Trigonal AgTlGeCl6 from first principles

AgTlGeCl6 was derived from AgTlGeF6 (P312) by replacing F by Cl.

Method
We optimised the atoms and lattice with plane-wave r2SCAN in our DFT code, keeping the symmetry. For comparison we relaxed it with the hybrid HSE06 (our DFT code) and PBEsol (our DFT code).

Computing times, on virtual CPUs of a shared AMD EPYC server
Method | k-points | One run
r2SCAN (our DFT code) | 4×4×4 | 48 s on 1 CPU
PBEsol (our DFT code) | 4×4×4 | 23 s on 1 CPU
r2SCAN+SOC (our DFT code) | 4×4×4 | 45 s on 2 CPUs
TASK (VASP) | 4×4×4 | not given
HSE06 (our DFT code) | 4×4×4 | 1.7 min on 2 CPUs
One run is the wall time to compute the 9-atom cell from scratch, at fixed geometry with those k-points, plus any analysis of its bands, orbitals and charges, which differs between methods.

Spin-orbit coupling is left out of the properties listed below, though the crystal holds Tl.

Structure
data_AgTlGeCl6
_symmetry_space_group_name_H-M 'P312'
_symmetry_Int_Tables_number 149
_cell_length_a 6.703
_cell_length_b 6.703
_cell_length_c 6.714
_cell_angle_alpha 90
_cell_angle_beta 90
_cell_angle_gamma 120
loop_
_atom_site_label
_atom_site_fract_x
_atom_site_fract_y
_atom_site_fract_z
Cl1 0.6568 0.047 0.2991
Ge1 0.6667 0.3333 0.5
Ag1 0.3333 0.6667 0.5
Tl1 0 0 0

Properties
Band gap (eV): r2SCAN gives 1.62, HSE06 gives 2.85, PBEsol gives 1.11
Formation energy (eV/atom): r2SCAN gives −0.919, HSE06 gives −0.846, PBEsol gives −0.790
Volume per atom (Å³): r2SCAN gives 29.03, HSE06 gives 30.19, PBEsol gives 27.98
Bulk modulus (GPa): HSE06 gives 15, PBEsol gives 19
Harmonic-mean electron mass (m_e): r2SCAN gives 1.184, HSE06 gives 1.125, PBEsol gives 1.144
Harmonic-mean hole mass (m_e): r2SCAN gives 1.75, HSE06 gives 1.47, PBEsol gives 1.40

In r2SCAN the gap is nearly direct; the valence edge is mainly Cl p and Ag d; the conduction edge is mainly Cl p and Ge s. Local-orbital BLYP in the program SIESTA disagrees on the harmonic-mean electron mass, giving 1.545 m_e.

Stability
At 0 K, r2SCAN finds a vibration that is very soft or unstable, though PBEsol finds no imaginary vibration at the zone centre.